Crystal record: Sc6SnSi2Te3 (C2/m)

This crystal was derived from Sc2SiTe (R-3m) by replacing 33.3% of the Si by Sn in an ordered pattern.

How was it computed?
We optimised the atoms and lattice with plane-wave r2SCAN in our DFT code, keeping the symmetry. For comparison we relaxed it with the hybrid HSE06 (our DFT code), PBEsol (our DFT code) and the machine-learned potential PET-OMAD-S.

Computing times, on virtual CPUs of a shared AMD EPYC server
Method | k-points | One run
r2SCAN (our DFT code) | 5×5×5 | 89 s on 1 CPU
PBEsol (our DFT code) | 5×5×5 | 54 s on 1 CPU
OFR2 (VASP) | 5×5×5 | not given
r2SCAN (our DFT code, second run) | 5×5×5 | 95 s on 1 CPU
HSE06 (our DFT code) | 5×5×5 | 70 s on 8 CPUs
PET-OMAD-S | n/a | under 1 s on 1 CPU
One run is the wall time to compute the 12-atom cell from scratch, at fixed geometry with those k-points, plus any analysis of its bands, orbitals and charges, which differs between methods.

HSE06 tends to make a metal's bands too wide and its moments too large, so a GGA is often nearer to measurement. The density of states is a broadened average over interpolated bands, and can be 20% or more from the value at the Fermi level itself.

What does the calculation predict?
Property | r2SCAN | HSE06 | PBEsol | PET-OMAD-S
Formation energy (eV/atom) | −1.064 | −1.063 | −0.957 | −0.961
Volume per atom (Å³) | 24.05 | 23.89 | 22.99 | 23.01
Bulk modulus (GPa) | n/a | n/a | 71 | 67
Density of states within 0.4 eV of E_F (states/eV per atom) | 0.22 | 0.15 | 0.32 | n/a
Shear modulus (GPa) | n/a | n/a | 37 | 41
Debye temperature from elasticity (K) | n/a | n/a | 316 | 333

It has no band gap in r2SCAN, and the states at the Fermi level are mainly Sc d. It has none in HSE06 either. PBEsol in the program GPAW has no result, as it didn't converge within the allowed steps.

What is known of its stability?
At 0 K, r2SCAN finds no imaginary vibration at the zone centre. Its r2SCAN energy of mixing from Sc2SiTe and Sc2SnTe in the R-3m structure is +7 meV/atom.

Where are the atoms?
The crystal is monoclinic, C2/m (No. 12), with a = 7.026 Å, b = 12.161 Å, c = 7.151 Å, β = 109.1°. Its sites are Sn 2a (0, 0, 0); Si 4g (0, 0.3327, 0); Sc 4i (0.725, 0, 0.219), 8j (0.249, 0.1740, 0.223); Te 4h (0, 0.1627, 1/2), 2d (0, 1/2, 1/2).